CClN (R3m)

CClN was modelled from CIN (R3m) by replacing I by Cl.

Structure relaxed by HSE06+D3 in the program VASP. Also run on that structure: the hybrid HISS+SOC (our DFT code). Relaxed separately: r2SCAN+D3(BJ) (our DFT code).

Computing times, on virtual CPUs of a shared AMD EPYC server
Method | k-points | One run
HSE06+D3 (VASP) | 4×4×4 | not given
r2SCAN+D3(BJ) (our DFT code) | 7×7×7 | 17 s on 1 CPU
MVS (VASP) | 7×7×7 | not given
r2SCAN+D4 (VASP) | 7×7×7 | not given
HISS+SOC (our DFT code) | 4×4×4 | 90 s on 1 CPU
RPA@r2SCAN (VASP) | n/a | not given
HSE06+BSE (VASP) | 8×8×8 | not given
One run is the wall time to compute the 3-atom cell from scratch, at fixed geometry with those k-points, plus any analysis of its bands, orbitals and charges, which differs between methods. Semilocal runs correct the energies, forces and stresses of HSE06+D3 (VASP) for a coarse k-mesh, and a single run's time leaves them out. The time of a method with +BSE in its name includes its semilocal bands and screening, but not the run whose gap it borrows. The RPA's time for a cell covers about twenty starts of its program, on the primitive cell and several k-meshes, which count as one run.

The formation energy's elemental references include diamond-cubic C. HSE06+D3 (VASP): In tests on layered crystals, this functional mostly had a layer's own lattice within 1%, but put the layers 2 to 3% too far apart. HISS is a doubly range-separated hybrid on PBE, with exact exchange only at middle range. The HSE06+D3 k-mesh is coarse, which can put its gap about 0.05 eV off.

Property | Method and value
Band gap (eV) | HSE06+D3 gives 7.43, r2SCAN+D3(BJ) gives 6.21, HISS+SOC gives 8.14
Formation energy (eV/atom) | r2SCAN+D3(BJ) gives 0.285
Volume per atom (Å³) | HSE06+D3 gives 21.32, r2SCAN+D3(BJ) gives 19.49
Bulk modulus (GPa) | HSE06+D3 gives 8, r2SCAN+D3(BJ) gives 10
Harmonic-mean electron mass (m_e) | r2SCAN+D3(BJ) gives 1.041
Harmonic-mean hole mass (m_e) | r2SCAN+D3(BJ) gives 1.81

In HSE06+D3 the gap is indirect; the valence edge is mainly Cl p and N p. Local-orbital LDA in the program CP2K disagrees on the volume per atom, giving 17.40 Å³. Excitons were added by the Bethe-Salpeter equation (HSE06+BSE, in VASP), on PBEsol bands moved rigidly to the gap of HSE06+D3. In tests, such excitons' binding energies lay up to 35% above those of published calculations. The ions are held still. In a polar crystal their screening weakens the real binding, at times severalfold if it is well under 1 eV. The equation's k-mesh and limited bands can put its refractive index 5% off, or 10% near the absorption edge. HSE06's gap is often 1 to 3 eV too narrow in a wide-gap crystal, and about 1 eV in a thin film, which puts the excitons too low by as much, and an index up to 15% too high. In HSE06+BSE, the lowest direct exciton's binding energy is 3.87 eV, the lowest bright exciton's energy is 4.60 eV and the mean refractive index at 589 nm is 1.72. The binding energy counts from the smallest direct gap, and that exciton is dark or weak. The cohesive energies that follow leave out zero-point motion and spin-orbit coupling. Auxiliary-field quantum Monte Carlo (AFQMC, in our DFT code with VASP) gives a cohesive energy of 4.25 ± 0.05 eV/atom at the HSE06+D3 geometry, while PBEsol gives 4.71, r2SCAN gives 4.21, Hartree-Fock gives 2.32 and the RPA on Hartree-Fock's orbitals gives 3.80.

At 0 K, rVV10 in our DFT code finds no imaginary vibration at the zone centre, though the machine-learned potential SevenNet-0+D3(BJ) finds almost no stiffness against one strain. In r2SCAN+D3(BJ) it is unstable against its elements. The RPA's numerical error is about 5 meV per atom in a crystal with a clear gap and 15 in one without, or at times three times that, so it doesn't resolve smaller differences. In RPA@r2SCAN (VASP), at the HSE06+D3 geometry, this crystal's formation energy from the elements is 0.355 eV/atom.

{"space_group": "R3m (No. 160, hexagonal axes)", "abc_angstrom": [6.266, 6.266, 5.644], "angles": [90, 90, 120], "sites": [["C", "3a", 0, 0, 0.6802], ["N", "3a", 0, 0, 0.4752], ["Cl", "3a", 0, 0, 0.9646]]}